Orthorhombic Li2Cu3Ni3 from first principles

Li2Cu3Ni3 was modelled from PdCu3 (Pm-3m) by replacing Pd by Li, then replacing 50% of the Cu by Ni in an ordered pattern.

Method
The geometry is from r2SCAN (our DFT code, 500 eV cutoff) under symmetry constraints. Values from the hybrid HSE06 (our DFT code) and PBEsol (our DFT code) follow a separate relaxation.

Computing times, on virtual CPUs of a shared AMD EPYC server
Method | k-points | One run
r2SCAN (our DFT code) | 10×10×10 | 1.9 min on 1 CPU
PBEsol (our DFT code) | 10×10×10 | 73 s on 1 CPU
r2SCAN (our DFT code, second run) | 10×10×10 | 89 s on 1 CPU
TM (VASP) | 10×10×10 | not given
HSE06 (our DFT code) | 8×8×8 | 68 s on 8 CPUs
PBEsol+DMFT (w2dynamics) | 10×10×10 | not given
One run is the wall time to compute the 8-atom cell from scratch, at fixed geometry with those k-points, plus any analysis of its bands, orbitals and charges, which differs between methods. DMFT's k-points and times are for primitive cells, which can have fewer atoms, and one run covers its bands and all the iterations of its loop.

The properties listed below are for a state with no moment on Ni. HSE06 tends to make a metal's bands too wide and its moments too large, so a GGA is often nearer to measurement. The density of states is a broadened average over interpolated bands, and can be 20% or more from the value at the Fermi level itself.

Structure
The crystal is orthorhombic (Fmmm). Its primitive cell in JSON:
{"lattice_angstrom": [[2.4455, 3.5939, 2.4455], [2.4885, 3.5939, -2.4885], [-2.4455, 3.5939, -2.4455]], "species": ["Ni", "Ni", "Ni", "Cu", "Cu", "Cu", "Li", "Li"], "fractional": [[0.0, 0.5, 0.0], [0.5, 0.5, 0.5], [0.5, 0.0, 0.0], [0.0, 0.0, 0.5], [0.0, 0.5, 0.5], [0.5, 0.5, 0.0], [0.0, 0.0, 0.0], [0.5, 0.0, 0.5]]}

Properties
Property | r2SCAN | HSE06 | PBEsol
Formation energy (eV/atom) | 0.061 | 0.072 | 0.031
Volume per atom (Å³) | 10.94 | 11.25 | 10.82
Bulk modulus (GPa) | n/a | n/a | 133
Density of states within 0.4 eV of E_F (states/eV per atom) | 0.83 | 0.36 | 0.91
Shear modulus (GPa) | n/a | n/a | 50
Debye temperature from elasticity (K) | n/a | n/a | 397

It has no band gap in r2SCAN, and the states at the Fermi level are mainly Ni d. It has none in HSE06 either. Dynamical mean-field theory (PBEsol+DMFT in w2dynamics; U = 8.5 eV and J = 0.93 eV on Ni d) describes the paramagnet at 600 K. Such results depend on U and J. The paramagnet is a Fermi liquid. It has a mass enhancement of 1.7 and no large unscreened d moment.

Stability
At 0 K, r2SCAN finds no imaginary vibration at the zone centre. In r2SCAN it is unstable against its elements.